Relaxed structures: SnSi2Ge3

One point defect at a time was put into strained SnSi2Ge3: Si vacancy; Sn-on-Si antisite; Sn-on-Ge antisite (next to 2 Si and 2 Sn). The perfect cell has 54 atoms. Its lattice was held, and the atoms relaxed.

SnSi2Ge3 (I-4m2), under +1% of biaxial strain in the (001) plane, relaxed in PBEsol:
{"group": "I-4m2", "cell": {"a": 4.085, "c": 17.067}, "sites": [["Ge", "2d", 0, 0.5, 0.75], ["Ge", "4f", 0, 0.5, 0.0942], ["Si", "4e", 0, 0, 0.1716], ["Sn", "2b", 0, 0, 0.5]]}

A neutral Si vacancy in SnSi2Ge3 (I-4m2), under +1% of biaxial strain in the (001) plane, 54-atom cell, relaxed in PBEsol:
{"group": "Imm2", "cell": {"a": 12.254, "b": 12.254, "c": 17.067}, "sites": [["Ge", "2b", 0, 0.5, 0.2492], ["Ge", "2b", 0, 0.5, 0.5931], ["Ge", "2b", 0, 0.5, 0.9055], ["Ge", "4c", 0.144, 0, 0.1164], ["Ge", "4c", 0.1653, 0, 0.7496], ["Ge", "4c", 0.1658, 0, 0.4021], ["Ge", "4d", 0, 0.1612, 0.2397], ["Ge", "4d", 0, 0.1648, 0.9096], ["Ge", "4d", 0, 0.166, 0.5931], ["Ge", "8e", 0.1645, 0.3336, 0.7498], ["Ge", "8e", 0.1675, 0.3321, 0.0922], ["Ge", "8e", 0.1675, 0.3333, 0.4048], ["Si", "2a", 0, 0, 0.8299], ["Si", "4c", 0.1671, 0.5, 0.3274], ["Si", "4c", 0.1683, 0.5, 0.6706], ["Si", "4d", 0, 0.3313, 0.8307], ["Si", "4d", 0, 0.3336, 0.1691], ["Si", "8e", 0.1657, 0.1659, 0.3243], ["Si", "8e", 0.1667, 0.1667, 0.6711], ["Sn", "2a", 0, 0, 0.4977], ["Sn", "4c", 0.1687, 0.5, 0.9978], ["Sn", "4d", 0, 0.3334, 0.4989], ["Sn", "8e", 0.1667, 0.1551, 0.0059]]}

A neutral Sn-on-Si antisite in SnSi2Ge3 (I-4m2), under +1% of biaxial strain in the (001) plane, 54-atom cell, relaxed in PBEsol:
{"group": "Imm2", "cell": {"a": 12.254, "b": 12.254, "c": 17.067}, "sites": [["Ge", "2a", 0, 0, 0.2504], ["Ge", "2a", 0, 0, 0.5944], ["Ge", "2a", 0, 0, 0.906], ["Ge", "4c", 0.166, 0.5, 0.4054], ["Ge", "4c", 0.1666, 0.5, 0.7502], ["Ge", "4c", 0.1793, 0.5, 0.0886], ["Ge", "4d", 0, 0.3232, 0.2542], ["Ge", "4d", 0, 0.3333, 0.5941], ["Ge", "4d", 0, 0.3337, 0.9063], ["Ge", "8e", 0.1666, 0.167, 0.7502], ["Ge", "8e", 0.1666, 0.1668, 0.4058], ["Ge", "8e", 0.1668, 0.1663, 0.0945], ["Si", "2b", 0, 0.5, 0.8287], ["Si", "4c", 0.1637, 0, 0.6719], ["Si", "4c", 0.1668, 0, 0.3286], ["Si", "4d", 0, 0.1638, 0.1718], ["Si", "4d", 0, 0.167, 0.8288], ["Si", "8e", 0.1664, 0.3335, 0.6717], ["Si", "8e", 0.1671, 0.332, 0.3292], ["Sn", "2b", 0, 0.5, 0.1699], ["Sn", "2b", 0, 0.5, 0.5], ["Sn", "4c", 0.1671, 0, 0.9998], ["Sn", "4d", 0, 0.1665, 0.5], ["Sn", "8e", 0.168, 0.3314, 0.999]]}

A neutral Sn-on-Ge antisite (next to 2 Si and 2 Sn) in SnSi2Ge3 (I-4m2), under +1% of biaxial strain in the (001) plane, 54-atom cell, relaxed in PBEsol:
{"group": "Imm2", "cell": {"a": 12.254, "b": 12.254, "c": 17.067}, "sites": [["Ge", "2b", 0, 0.5, 0.2607], ["Ge", "2b", 0, 0.5, 0.9169], ["Ge", "4c", 0.1658, 0, 0.0723], ["Ge", "4c", 0.1668, 0, 0.7609], ["Ge", "4c", 0.1668, 0, 0.4162], ["Ge", "4d", 0, 0.1639, 0.5724], ["Ge", "4d", 0, 0.1664, 0.2607], ["Ge", "4d", 0, 0.1665, 0.9169], ["Ge", "8e", 0.1666, 0.3334, 0.0725], ["Ge", "8e", 0.1671, 0.3319, 0.7619], ["Ge", "8e", 0.1671, 0.3322, 0.4157], ["Si", "2a", 0, 0, 0.4946], ["Si", "2a", 0, 0, 0.8382], ["Si", "4c", 0.1663, 0.5, 0.3383], ["Si", "4c", 0.1668, 0.5, 0.995], ["Si", "4d", 0, 0.325, 0.4916], ["Si", "4d", 0, 0.3333, 0.8386], ["Si", "8e", 0.1669, 0.1668, 0.3379], ["Si", "8e", 0.167, 0.1668, 0.9951], ["Sn", "2a", 0, 0, 0.1661], ["Sn", "2b", 0, 0.5, 0.5732], ["Sn", "4c", 0.1742, 0.5, 0.6713], ["Sn", "4d", 0, 0.3332, 0.1667], ["Sn", "8e", 0.1667, 0.1666, 0.6665]]}
